Relaxed structures: Ta2Sn3Te10

In Ta2Sn3Te10, every Ta atom was replaced by Nb or Re. Each began in the structure of Ta2Sn3Te10, and the atoms and the lattice relaxed within its symmetry.

Ta2Sn3Te10 (P-3m1), relaxed in r2SCAN+rVV10 (VASP):
{"group": "P-3m1", "cell": {"a": 3.966, "c": 33.829}, "sites": [["Sn", "1b", 0, 0, 0.5], ["Sn", "2c", 0, 0, 0.1018], ["Ta", "2c", 0, 0, 0.3011], ["Te", "2d", "1/3", "2/3", 0.1553], ["Te", "2d", "1/3", "2/3", 0.351], ["Te", "2d", "1/3", "2/3", 0.5533], ["Te", "2d", "1/3", "2/3", 0.7488], ["Te", "2d", "1/3", "2/3", 0.9517]]}

Ta2Sn3Te10 (P-3m1), relaxed in rev-vdW-DF2 (Quantum ESPRESSO):
{"group": "P-3m1", "cell": {"a": 3.94, "c": 33.803}, "sites": [["Sn", "1b", 0, 0, 0.5], ["Sn", "2c", 0, 0, 0.0997], ["Ta", "2c", 0, 0, 0.2994], ["Te", "2d", "1/3", "2/3", 0.155], ["Te", "2d", "1/3", "2/3", 0.3501], ["Te", "2d", "1/3", "2/3", 0.5548], ["Te", "2d", "1/3", "2/3", 0.7511], ["Te", "2d", "1/3", "2/3", 0.9562]]}

Ta2Sn3Te10 (P-3m1), relaxed in BEEF-vdW (VASP):
{"group": "P-3m1", "cell": {"a": 3.998, "c": 35.107}, "sites": [["Sn", "1b", 0, 0, 0.5], ["Sn", "2c", 0, 0, 0.1007], ["Ta", "2c", 0, 0, 0.2999], ["Te", "2d", "1/3", "2/3", 0.1539], ["Te", "2d", "1/3", "2/3", 0.3486], ["Te", "2d", "1/3", "2/3", 0.553], ["Te", "2d", "1/3", "2/3", 0.7487], ["Te", "2d", "1/3", "2/3", 0.9527]]}

Nb2Sn3Te10 (P-3m1), relaxed in rev-vdW-DF2 (Quantum ESPRESSO) (doubtful: two programs disagree under rev-vdW-DF2):
{"group": "P-3m1", "cell": {"a": 3.937, "c": 33.535}, "sites": [["Nb", "2c", 0, 0, 0.3006], ["Sn", "1b", 0, 0, 0.5], ["Sn", "2c", 0, 0, 0.1007], ["Te", "2d", "1/3", "2/3", 0.1565], ["Te", "2d", "1/3", "2/3", 0.352], ["Te", "2d", "1/3", "2/3", 0.5552], ["Te", "2d", "1/3", "2/3", 0.7509], ["Te", "2d", "1/3", "2/3", 0.9557]]}

Nb2Sn3Te10 (P-3m1), relaxed in BEEF-vdW (VASP):
{"group": "P-3m1", "cell": {"a": 3.991, "c": 34.954}, "sites": [["Nb", "2c", 0, 0, 0.3002], ["Sn", "1b", 0, 0, 0.5], ["Sn", "2c", 0, 0, 0.1013], ["Te", "2d", "1/3", "2/3", 0.1549], ["Te", "2d", "1/3", "2/3", 0.3496], ["Te", "2d", "1/3", "2/3", 0.5533], ["Te", "2d", "1/3", "2/3", 0.7491], ["Te", "2d", "1/3", "2/3", 0.9524]]}

Re2Sn3Te10 (P-3m1), unstable to distortion according to a learned potential, relaxed in rev-vdW-DF2 (Quantum ESPRESSO):
{"group": "P-3m1", "cell": {"a": 4.029, "c": 30.929}, "sites": [["Re", "2c", 0, 0, 0.3034], ["Sn", "1b", 0, 0, 0.5], ["Sn", "2c", 0, 0, 0.1067], ["Te", "2d", "1/3", "2/3", 0.166], ["Te", "2d", "1/3", "2/3", 0.3495], ["Te", "2d", "1/3", "2/3", 0.5586], ["Te", "2d", "1/3", "2/3", 0.7429], ["Te", "2d", "1/3", "2/3", 0.9523]]}

Re2Sn3Te10 (P-3m1), unstable to distortion according to a learned potential, relaxed in BEEF-vdW (VASP):
{"group": "P-3m1", "cell": {"a": 4.08, "c": 32.11}, "sites": [["Re", "2c", 0, 0, 0.3043], ["Sn", "1b", 0, 0, 0.5], ["Sn", "2c", 0, 0, 0.1086], ["Te", "2d", "1/3", "2/3", 0.1658], ["Te", "2d", "1/3", "2/3", 0.3486], ["Te", "2d", "1/3", "2/3", 0.5568], ["Te", "2d", "1/3", "2/3", 0.7401], ["Te", "2d", "1/3", "2/3", 0.9481]]}
